Relaxed structures: SiGe2N4

In SiGe2N4, every N atom was replaced by P or As. Each began in the structure of SiGe2N4, and the atoms and the lattice relaxed within its symmetry.

SiGe2P4 (P21/m), unstable to distortion according to a learned potential, relaxed in r2SCAN (VASP):
{"group": "P2_1/m", "cell": {"a": 9.854, "b": 3.741, "c": 9.923, "beta": 119.19}, "sites": [["Ge", "2e", 0.1785, 0.75, 0.7814], ["Ge", "2e", 0.2251, 0.75, 0.4022], ["P", "2e", 0.0333, 0.25, 0.6469], ["P", "2e", 0.3393, 0.75, 0.6709], ["P", "2e", 0.3501, 0.25, 0.3753], ["P", "2e", 0.3743, 0.75, 0.0387], ["Si", "2e", 0.404, 0.25, 0.1803]]}
